Relaxed structures: Ca2SnP2Cl2

The amount of Si in Ca2SnP2Cl2 was varied, by putting it in place of one P atom (site 2 of 4) in cells of 28 and 14 atoms. In each cell the atoms and the lattice relaxed.

Si substituting for P (site 2 of 4) in Ca2SnP2Cl2 (Pm), 12.5% Si, spin-polarized, relaxed in PBEsol (VASP):
28
Lattice="0 -7.951 0 7.4006 -3.9755 0.3151 0.5364 3.9755 12.4257" pbc="T T T"
Cl 1.969 -5.922 0.813
Cl 1.969 -2.029 0.813
Ca 4.245 -5.921 2.395
Ca 4.245 -2.03 2.395
Cl 6.316 -7.951 2.831
Cl 6.28 -3.976 2.899
Ca 0.588 -5.932 3.523
Ca 0.588 -2.02 3.523
Si 2.694 -7.951 3.758
P 2.672 -3.976 3.825
Cl 6.639 -5.997 6.113
Cl 6.639 -1.954 6.113
Sn 3.035 -3.976 6.223
Sn 3.029 0 6.172
P 2.78 -5.969 7.658
P 2.78 -1.983 7.658
Ca 7.356 -5.97 8.698
Ca 7.356 -1.981 8.698
Cl 5.375 -3.976 9.206
Cl 5.364 0 9.196
P 1.643 0 9.748
P 1.648 -3.976 9.775
Ca 3.568 -5.965 10.47
Ca 3.568 -1.986 10.47
Sn 7.387 -7.951 11.827
Sn 7.393 -3.976 11.819
P 5.966 -5.962 12.247
P 5.966 -1.989 12.247

Si substituting for P (site 2 of 4) in Ca2SnP2Cl2 (Pm), 25% Si, relaxed in PBEsol (VASP):
14
Lattice="0 -3.905 0 -7.4313 0 0.1872 0.332 0 -12.5503" pbc="T T T"
Cl -4.698 -1.952 -12.166
Ca -2.766 -1.952 -10.366
Cl -0.875 0 -9.537
Si -4.63 0 -8.892
Ca -6.873 -1.952 -7.865
Cl -1.506 -1.952 -6.447
Sn -4.36 0 -6.406
P -5.279 -1.952 -5.139
Ca -0.477 -1.952 -3.976
Cl -2.506 0 -3.465
P -6.202 0 -2.668
Ca -4.203 -1.952 -2.234
Sn -0.185 0 -0.895
P -1.586 -1.952 -0.305
